Relaxed structures: BaAl2Si2

One point defect at a time was put into BaAl2Si2: Al vacancy; Si vacancy. The perfect cell has 25 atoms. Its lattice was held, and the atoms relaxed.

A neutral Al vacancy in BaAl2Si2 (I4/mmm), 25-atom cell, relaxed in PBEsol:
{"group": "I-4", "cell": {"a": 9.531, "c": 11.675}, "sites": [["Al", "2c", 0, 0.5, 0.25], ["Al", "8g", 0.0979, 0.7918, 0.7521], ["Al", "8g", 0.0981, 0.7996, 0.243], ["Ba", "2a", 0, 0, 0], ["Ba", "8g", 0.0978, 0.2992, 0.5022], ["Si", "4e", 0, 0, 0.365], ["Si", "8g", 0.1024, 0.2991, 0.8758], ["Si", "8g", 0.1057, 0.3019, 0.1242]]}

A neutral Si vacancy in BaAl2Si2 (I4/mmm), 25-atom cell, relaxed in PBEsol:
{"group": "I4", "cell": {"a": 9.531, "c": 11.675}, "sites": [["Al", "4b", 0, 0.5, 0.1474], ["Al", "8c", 0.0967, 0.8077, 0.6537], ["Al", "8c", 0.1022, 0.7972, 0.1507], ["Ba", "2a", 0, 0, 0.3942], ["Ba", "8c", 0.1018, 0.3007, 0.901], ["Si", "2a", 0, 0, 0.0345], ["Si", "8c", 0.0977, 0.2959, 0.5268], ["Si", "8c", 0.1026, 0.304, 0.2692]]}
